Relaxed structures: Hf2Pt2Se5Te3

In Hf2Pt2Se5Te3, every Hf atom was replaced by Ti, Zr, Nb or Mo. Each began in the structure of Hf2Pt2Se5Te3, and the atoms and the lattice relaxed within its symmetry.

Zr2Pt2Se5Te3 (Pm), relaxed in rev-vdW-DF2 (VASP):
{"group": "Pm", "cell": {"a": 6.242, "b": 3.826, "c": 12.408, "beta": 94.25}, "sites": [["Pt", "1b", 0.45, 0.5, 0.0059], ["Pt", "1b", 0.5496, 0.5, 0.4961], ["Se", "1a", 0.3613, 0, 0.3904], ["Se", "1a", 0.6396, 0, 0.1141], ["Se", "1a", 0.6909, 0, 0.6246], ["Se", "1b", 0.1754, 0.5, 0.1632], ["Se", "1b", 0.8268, 0.5, 0.3394], ["Te", "1a", 0.3109, 0, 0.8614], ["Te", "1b", 0.2041, 0.5, 0.6163], ["Te", "1b", 0.7977, 0.5, 0.8839], ["Zr", "1a", 0.04, 0, 0.0296], ["Zr", "1a", 0.9538, 0, 0.4751]]}

Mo2Pt2Se5Te3 (Pm), held on the lattice of Hf2Pt2Se5Te3, spin-polarized, relaxed in rev-vdW-DF2 (VASP):
{"group": "Pm", "cell": {"a": 6.235, "b": 3.806, "c": 12.522, "beta": 94.01}, "sites": [["Mo", "1a", 0.0558, 0, 0.0273], ["Mo", "1a", 0.9418, 0, 0.4773], ["Pt", "1b", 0.4467, 0.5, 0.0167], ["Pt", "1b", 0.5507, 0.5, 0.487], ["Se", "1a", 0.3258, 0, 0.3924], ["Se", "1a", 0.6741, 0, 0.1106], ["Se", "1a", 0.7014, 0, 0.6208], ["Se", "1b", 0.1657, 0.5, 0.1566], ["Se", "1b", 0.836, 0.5, 0.3462], ["Te", "1a", 0.2993, 0, 0.865], ["Te", "1b", 0.1856, 0.5, 0.6005], ["Te", "1b", 0.8172, 0.5, 0.8995]]}
